Relaxed structures: Sr2MgIr4Ge3

One point defect at a time was put into Sr2MgIr4Ge3: Ir vacancy (site 1 of 3); H interstitial. The perfect cell has 30 atoms. Its lattice was held, and the atoms relaxed.

A neutral Ir vacancy (site 1 of 3) in Sr2MgIr4Ge3 (P-4m2), 30-atom cell, relaxed in r2SCAN:
{"group": "C222", "cell": {"a": 5.977, "b": 17.931, "c": 10.612}, "sites": [["Ge", "2b", 0, 0.5, 0], ["Ge", "4g", 0, 0.1649, 0], ["Ge", "4k", 0.25, 0.25, 0.6261], ["Ge", "8l", 0.2438, 0.4169, 0.3843], ["Ir", "2d", 0, 0, 0.5], ["Ir", "4h", 0, 0.1662, 0.5], ["Ir", "4h", 0, 0.3307, 0.5], ["Ir", "4k", 0.25, 0.25, 0.8622], ["Ir", "8l", 0.2499, 0.0826, 0.1442], ["Mg", "2a", 0, 0, 0], ["Mg", "4g", 0, 0.3354, 0], ["Sr", "4k", 0.25, 0.25, 0.2495], ["Sr", "8l", 0.249, 0.0831, 0.7428]]}

A neutral Ir vacancy (site 1 of 3) in Sr2MgIr4Ge3 (P-4m2), 30-atom cell, relaxed in PBEsol:
{"group": "C222", "cell": {"a": 5.938, "b": 17.814, "c": 10.584}, "sites": [["Ge", "2b", 0, 0.5, 0], ["Ge", "4g", 0, 0.1647, 0], ["Ge", "4k", 0.25, 0.25, 0.6277], ["Ge", "8l", 0.2414, 0.4174, 0.384], ["Ir", "2d", 0, 0, 0.5], ["Ir", "4h", 0, 0.1661, 0.5], ["Ir", "4h", 0, 0.3303, 0.5], ["Ir", "4k", 0.25, 0.25, 0.8623], ["Ir", "8l", 0.2494, 0.4177, 0.1451], ["Mg", "2a", 0, 0, 0], ["Mg", "4g", 0, 0.3356, 0], ["Sr", "4k", 0.25, 0.25, 0.2496], ["Sr", "8l", 0.2473, 0.0833, 0.743]]}

A neutral H interstitial in Sr2MgIr4Ge3 (P-4m2), 30-atom cell, relaxed in r2SCAN:
31
Lattice="4.2264 -4.2264 0 4.2264 8.4528 0 0 0 10.6124" pbc="T T T"
Mg 0 0 0.023
Mg 4.239 -0.038 0.019
Mg 4.214 4.265 0.019
Ge 2.158 2.037 0.076
Ge 6.295 2.19 0.076
Ir 2.13 -0.309 1.49
Ir 2.113 4.226 1.516
Ir 6.323 4.536 1.49
H 2.113 -2.113 1.925
Sr 4.382 -2.152 2.736
Sr 4.226 2.113 2.672
Sr 4.071 6.378 2.736
Ge 2.142 -0.026 4.016
Ge 2.113 4.226 4.009
Ge 6.31 4.252 4.016
Ir 2.113 -2.113 5.335
Ir 0 0 5.303
Ir 4.237 0.007 5.328
Ir 2.132 2.108 5.327
Ir 6.32 2.118 5.327
Ir 4.215 4.22 5.328
Ge 4.238 -2.117 6.612
Ge 4.214 6.344 6.612
Ge 4.226 2.113 6.66
Sr 2.12 -0.019 7.902
Sr 6.333 4.245 7.902
Sr 2.113 4.226 7.965
Ir 4.35 -2.135 9.11
Ir 4.103 6.362 9.11
Ir 4.226 2.113 9.192
Ge 2.113 -2.113 10.298

A neutral H interstitial in Sr2MgIr4Ge3 (P-4m2), 30-atom cell, relaxed in PBEsol:
31
Lattice="4.1988 -4.1988 0 4.1988 8.3976 0 0 0 10.5839" pbc="T T T"
Mg 0 0 0.026
Mg 4.217 -0.04 0.016
Mg 4.181 4.239 0.016
Ge 2.145 2.022 0.082
Ge 6.253 2.177 0.082
Ir 2.118 -0.286 1.49
Ir 2.099 4.199 1.518
Ir 6.279 4.485 1.49
H 2.099 -2.099 1.906
Sr 4.347 -2.134 2.733
Sr 4.199 2.099 2.67
Sr 4.05 6.333 2.733
Ge 2.127 -0.026 3.989
Ge 2.099 4.199 3.994
Ge 6.271 4.225 3.989
Ir 2.099 -2.099 5.319
Ir 0 0 5.286
Ir 4.207 0.007 5.314
Ir 2.119 2.091 5.311
Ir 6.278 2.107 5.311
Ir 4.19 4.192 5.314
Ge 4.211 -2.105 6.606
Ge 4.187 6.304 6.606
Ge 4.199 2.099 6.655
Sr 2.108 -0.021 7.881
Sr 2.099 4.199 7.936
Sr 6.29 4.219 7.881
Ir 4.328 -2.123 9.082
Ir 4.07 6.322 9.082
Ir 4.199 2.099 9.161
Ge 2.099 -2.099 10.276
